Relaxed structures: GaAl2As3

One point defect at a time was put into GaAl2As3: As-on-Al antisite; As-on-Ga antisite. The perfect cell has 30 atoms. Its lattice was held, and the atoms relaxed.

A neutral As-on-Al antisite in GaAl2As3 (C2/m), 30-atom cell, relaxed in PBEsol (GPAW):
30
Lattice="-5.6122 -2.6515 -5.6252 -5.6122 -2.6515 5.6252 -7.4504 5.2335 0" pbc="T T T"
Al -9.332 -0.052 -3.793
As -5.633 -2.632 -3.684
As -14.962 -0.055 -1.923
As -11.183 -0.043 -1.923
As -7.501 -0.04 -1.941
As -3.735 -0.014 -1.941
Al -11.22 2.59 -1.886
Al -11.179 -2.674 -1.838
Al -7.515 -2.657 -1.838
Al -7.46 2.603 -1.845
As -9.382 2.596 -0.07
As -5.539 2.61 -0.07
As -13.067 -2.707 -0.011
As -9.347 -2.665 0.032
As -5.628 -2.624 -0.011
Ga -13.072 -0.049 -0.015
Ga -5.603 -0.012 -0.007
Ga -1.867 -0.016 -0.007
Ga -16.88 -0.074 0.078
Ga -9.264 -0.024 0.078
Al -11.201 2.606 1.832
Al -7.454 -2.716 1.857
Al -11.241 -2.615 1.857
As -14.912 -0.069 1.907
As -11.232 -0.028 1.907
As -7.449 -0.047 1.941
As -3.735 -0.014 1.935
As -7.46 2.603 1.956
Al -9.313 -0.036 3.739
As -13.032 2.594 3.684

A neutral As-on-Ga antisite in GaAl2As3 (C2/m), 30-atom cell, relaxed in PBEsol (GPAW):
{"group": "C2/m", "cell": {"a": 12.414, "b": 11.25, "c": 9.105, "beta": 119.63}, "sites": [["Al", "4g", 0, 0.1649, 0], ["Al", "8j", 0.0997, 0.3347, 0.4008], ["Al", "8j", 0.2009, 0.1633, 0.7987], ["As", "2b", 0, 0.5, 0], ["As", "2d", 0, 0.5, 0.5], ["As", "4h", 0, 0.1707, 0.5], ["As", "4i", 0.1007, 0, 0.9012], ["As", "4i", 0.2006, 0.5, 0.302], ["As", "8j", 0.0996, 0.3292, 0.9006], ["As", "8j", 0.2002, 0.1718, 0.3004], ["Ga", "4i", 0.0982, 0, 0.3955], ["Ga", "4i", 0.1998, 0.5, 0.7977]]}
